Orthorhombic Sr2AgMg from first principles

Sr2AgMg was derived from Sr2AgZn (Amm2) by replacing Zn by Mg.

Our DFT code relaxed the cell in r2SCAN, with our DFT code's soft PAW datasets, plane waves to 500 eV, Gaussian smearing of 0.1 eV. A copy was also relaxed with the hybrid HSE06 (our DFT code).

Computing times, on virtual CPUs of a shared AMD EPYC server
Method | k-points | One run
r2SCAN (our DFT code) | 8×9×9 | 1.8 min on 1 CPU
r2SCAN+D3(BJ) (our DFT code) | 8×9×9 | 65 s on 1 CPU
HSE06 (our DFT code) | 7×7×7 | 90 s on 4 CPUs
One run is the wall time to compute the 4-atom cell from scratch, at fixed geometry with those k-points, plus any analysis of its bands, orbitals and charges, which differs between methods.

The plasma energy is the unscreened one, from the bands' slopes on the Fermi surface, which was sampled on a fine grid of its own, and not on the k-mesh. It is not the plasmon's energy, which is shifted by transitions between bands. Among metals that have been measured, Drude fits to optical data mostly come within 10% of such values for simple and noble metals. They are up to about 40% lower for transition metals and their compounds, and lower still for strongly correlated ones. The mean over directions is a root mean square. The resistivity is only the part that phonons cause in a perfect, ordered crystal, by the Boltzmann equation with harmonic phonons and no thermal expansion. In tests, half of 74 compounds measured 1.1 to 2 times r2SCAN's value, or 1.2 to 2.1 times PBEsol's, in part from their defects. A quarter measured more, carbides often several times as much, and a few about a third less than was computed. The mean over directions is the inverse of the mean conductivity, and is near a polycrystal's value. HSE06 tends to make a metal's bands too wide and its moments too large, so a GGA is often nearer to measurement.

The crystal is orthorhombic (Amm2). Its primitive cell in extended XYZ format, in Å:
4
Lattice="4.7042 0 0 0 2.4155 6.2574 0 -2.4155 6.2574" pbc="T T T"
Mg 2.352 0 5.216
Sr 0 0 0.063
Sr 2.352 0 8.94
Ag 0 0 3.674

At 0 K, r2SCAN finds no imaginary vibration in a supercell of 108 atoms.

Property | r2SCAN | HSE06
Formation energy (eV/atom) | −0.140 | −0.137
Volume per atom (Å³) | 35.55 | 36.32
Resistivity from phonons at 300 K (mean over directions), in μΩ cm | 21.6 | n/a
Drude plasma energy (mean over directions), in eV | 3.91 | n/a

It has no band gap in r2SCAN. It has none in HSE06 either. LDA in the program VASP disagrees on the volume per atom, giving 32.17 Å³.